Relaxed structures: CdO

One point defect at a time was put into CdO: O vacancy; Cd vacancy. The perfect cell has 32 atoms. Its lattice was held, and the atoms relaxed.

A neutral O vacancy in CdO (Fm-3m), 32-atom cell, relaxed in LDA (CP2K):
{"group": "Im-3m", "cell": {"a": 9.337}, "sites": [["Cd", "8c", 0.25, 0.25, 0.25], ["Cd", "12d", 0, 0.25, 0.5], ["Cd", "12e", 0, 0, 0.2472], ["O", "6b", 0, 0, 0.5], ["O", "24h", 0, 0.2487, 0.2487]]}

A neutral Cd vacancy in CdO (Fm-3m), 32-atom cell, relaxed in LDA (CP2K):
{"group": "Im-3m", "cell": {"a": 9.337}, "sites": [["Cd", "6b", 0, 0, 0.5], ["Cd", "24h", 0, 0.2461, 0.2461], ["O", "8c", 0.25, 0.25, 0.25], ["O", "12d", 0, 0.25, 0.5], ["O", "12e", 0, 0, 0.2675]]}
